Relaxed structures: HfPd

In HfPd, every Pd atom was replaced by Ni, Cu, Zn or Pt. Each began in the structure of HfPd, and the atoms and the lattice relaxed within its symmetry.

HfPd (P4/nmm), relaxed in SOGGA (VASP):
{"group": "P4/nmm", "origin": 2, "cell": {"a": 3.368, "c": 6.17}, "sites": [["Hf", "2c", 0.25, 0.25, 0.842], ["Pd", "2c", 0.25, 0.25, 0.3709]]}

HfPd (P4/nmm), relaxed in r2SCAN+rVV10 (our DFT code):
{"group": "P4/nmm", "origin": 2, "cell": {"a": 3.388, "c": 6.25}, "sites": [["Hf", "2c", 0.25, 0.25, 0.8417], ["Pd", "2c", 0.25, 0.25, 0.3709]]}

HfPd (P4/nmm), relaxed in HISS (our DFT code):
{"group": "P4/nmm", "origin": 2, "cell": {"a": 3.393, "c": 6.361}, "sites": [["Hf", "2c", 0.25, 0.25, 0.841], ["Pd", "2c", 0.25, 0.25, 0.372]]}

HfNi (P4/nmm), relaxed in r2SCAN (our DFT code):
{"group": "P4/nmm", "origin": 2, "cell": {"a": 3.28, "c": 5.965}, "sites": [["Hf", "2c", 0.25, 0.25, 0.8254], ["Ni", "2c", 0.25, 0.25, 0.3803]]}

HfNi (P4/nmm), relaxed in PBEsol (our DFT code):
{"group": "P4/nmm", "origin": 2, "cell": {"a": 3.239, "c": 5.955}, "sites": [["Hf", "2c", 0.25, 0.25, 0.8293], ["Ni", "2c", 0.25, 0.25, 0.3842]]}

HfNi (P4/nmm), relaxed in SOGGA (VASP):
{"group": "P4/nmm", "origin": 2, "cell": {"a": 3.224, "c": 5.947}, "sites": [["Hf", "2c", 0.25, 0.25, 0.8295], ["Ni", "2c", 0.25, 0.25, 0.3854]]}

HfNi (P4/nmm), relaxed in r2SCAN+rVV10 (our DFT code):
{"group": "P4/nmm", "origin": 2, "cell": {"a": 3.263, "c": 5.951}, "sites": [["Hf", "2c", 0.25, 0.25, 0.8264], ["Ni", "2c", 0.25, 0.25, 0.3817]]}

HfNi (P4/nmm), relaxed in HSE06 (our DFT code):
{"group": "P4/nmm", "origin": 2, "cell": {"a": 3.272, "c": 6.045}, "sites": [["Hf", "2c", 0.25, 0.25, 0.8248], ["Ni", "2c", 0.25, 0.25, 0.3839]]}

HfNi (P4/nmm), relaxed in HISS (our DFT code):
{"group": "P4/nmm", "origin": 2, "cell": {"a": 3.293, "c": 6.007}, "sites": [["Hf", "2c", 0.25, 0.25, 0.8167], ["Ni", "2c", 0.25, 0.25, 0.3766]]}

HfCu (P4/nmm), relaxed in SOGGA (VASP):
{"group": "P4/nmm", "origin": 2, "cell": {"a": 3.22, "c": 6.25}, "sites": [["Cu", "2c", 0.25, 0.25, 0.4025], ["Hf", "2c", 0.25, 0.25, 0.8421]]}

HfCu (P4/nmm), relaxed in r2SCAN+rVV10 (our DFT code):
{"group": "P4/nmm", "origin": 2, "cell": {"a": 3.243, "c": 6.268}, "sites": [["Cu", "2c", 0.25, 0.25, 0.4024], ["Hf", "2c", 0.25, 0.25, 0.8419]]}

HfCu (P4/nmm), relaxed in HISS (our DFT code):
{"group": "P4/nmm", "origin": 2, "cell": {"a": 3.294, "c": 6.283}, "sites": [["Cu", "2c", 0.25, 0.25, 0.4018], ["Hf", "2c", 0.25, 0.25, 0.8434]]}

HfZn (P4/nmm), relaxed in r2SCAN (our DFT code):
{"group": "P4/nmm", "origin": 2, "cell": {"a": 3.091, "c": 7.545}, "sites": [["Hf", "2c", 0.25, 0.25, 0.8557], ["Zn", "2c", 0.25, 0.25, 0.4079]]}

HfZn (P4/nmm), relaxed in PBEsol (our DFT code):
{"group": "P4/nmm", "origin": 2, "cell": {"a": 3.054, "c": 7.552}, "sites": [["Hf", "2c", 0.25, 0.25, 0.8554], ["Zn", "2c", 0.25, 0.25, 0.4063]]}

HfZn (P4/nmm), relaxed in SOGGA (VASP):
{"group": "P4/nmm", "origin": 2, "cell": {"a": 3.048, "c": 7.527}, "sites": [["Hf", "2c", 0.25, 0.25, 0.8553], ["Zn", "2c", 0.25, 0.25, 0.4064]]}

HfZn (P4/nmm), relaxed in r2SCAN+rVV10 (our DFT code):
{"group": "P4/nmm", "origin": 2, "cell": {"a": 3.077, "c": 7.521}, "sites": [["Hf", "2c", 0.25, 0.25, 0.8552], ["Zn", "2c", 0.25, 0.25, 0.408]]}

HfZn (P4/nmm), relaxed in HSE06 (our DFT code):
{"group": "P4/nmm", "origin": 2, "cell": {"a": 3.12, "c": 7.633}, "sites": [["Hf", "2c", 0.25, 0.25, 0.8593], ["Zn", "2c", 0.25, 0.25, 0.4046]]}

HfZn (P4/nmm), relaxed in HISS (our DFT code):
{"group": "P4/nmm", "origin": 2, "cell": {"a": 3.135, "c": 7.51}, "sites": [["Hf", "2c", 0.25, 0.25, 0.8588], ["Zn", "2c", 0.25, 0.25, 0.4075]]}

HfPt (P4/nmm), relaxed in r2SCAN (our DFT code):
{"group": "P4/nmm", "origin": 2, "cell": {"a": 3.564, "c": 5.946}, "sites": [["Hf", "2c", 0.25, 0.25, 0.8259], ["Pt", "2c", 0.25, 0.25, 0.346]]}

HfPt (P4/nmm), relaxed in PBEsol (our DFT code):
{"group": "P4/nmm", "origin": 2, "cell": {"a": 3.525, "c": 5.922}, "sites": [["Hf", "2c", 0.25, 0.25, 0.83], ["Pt", "2c", 0.25, 0.25, 0.3499]]}

HfPt (P4/nmm), relaxed in SOGGA (VASP):
{"group": "P4/nmm", "origin": 2, "cell": {"a": 3.501, "c": 5.91}, "sites": [["Hf", "2c", 0.25, 0.25, 0.8308], ["Pt", "2c", 0.25, 0.25, 0.3518]]}

HfPt (P4/nmm), relaxed in r2SCAN+rVV10 (our DFT code):
{"group": "P4/nmm", "origin": 2, "cell": {"a": 3.546, "c": 5.932}, "sites": [["Hf", "2c", 0.25, 0.25, 0.8272], ["Pt", "2c", 0.25, 0.25, 0.3476]]}

HfPt (P4/nmm), relaxed in HSE06 (our DFT code):
{"group": "P4/nmm", "origin": 2, "cell": {"a": 3.565, "c": 5.973}, "sites": [["Hf", "2c", 0.25, 0.25, 0.8236], ["Pt", "2c", 0.25, 0.25, 0.3476]]}

HfPt (P4/nmm), relaxed in HISS (our DFT code):
{"group": "P4/nmm", "origin": 2, "cell": {"a": 3.556, "c": 5.983}, "sites": [["Hf", "2c", 0.25, 0.25, 0.8226], ["Pt", "2c", 0.25, 0.25, 0.3484]]}

HfCu (P4/nmm), held on the lattice of HfPd, relaxed in r2SCAN (our DFT code):
{"group": "P4/nmm", "origin": 2, "cell": {"a": 3.402, "c": 6.278}, "sites": [["Cu", "2c", 0.25, 0.25, 0.397], ["Hf", "2c", 0.25, 0.25, 0.8423]]}

HfCu (P4/nmm), held on the lattice of HfPd, relaxed in PBEsol (our DFT code):
{"group": "P4/nmm", "origin": 2, "cell": {"a": 3.383, "c": 6.194}, "sites": [["Cu", "2c", 0.25, 0.25, 0.3961], ["Hf", "2c", 0.25, 0.25, 0.8427]]}

HfCu (P4/nmm), held on the lattice of HfPd, relaxed in SOGGA (VASP):
{"group": "P4/nmm", "origin": 2, "cell": {"a": 3.368, "c": 6.171}, "sites": [["Cu", "2c", 0.25, 0.25, 0.3963], ["Hf", "2c", 0.25, 0.25, 0.8428]]}

HfCu (P4/nmm), held on the lattice of HfPd, relaxed in r2SCAN+rVV10 (our DFT code):
{"group": "P4/nmm", "origin": 2, "cell": {"a": 3.388, "c": 6.25}, "sites": [["Cu", "2c", 0.25, 0.25, 0.3972], ["Hf", "2c", 0.25, 0.25, 0.8421]]}

HfCu (P4/nmm), held on the lattice of HfPd, relaxed in HSE06 (our DFT code):
{"group": "P4/nmm", "origin": 2, "cell": {"a": 3.402, "c": 6.338}, "sites": [["Cu", "2c", 0.25, 0.25, 0.3983], ["Hf", "2c", 0.25, 0.25, 0.8442]]}

HfCu (P4/nmm), held on the lattice of HfPd, relaxed in HISS (our DFT code):
{"group": "P4/nmm", "origin": 2, "cell": {"a": 3.393, "c": 6.36}, "sites": [["Cu", "2c", 0.25, 0.25, 0.3994], ["Hf", "2c", 0.25, 0.25, 0.8442]]}
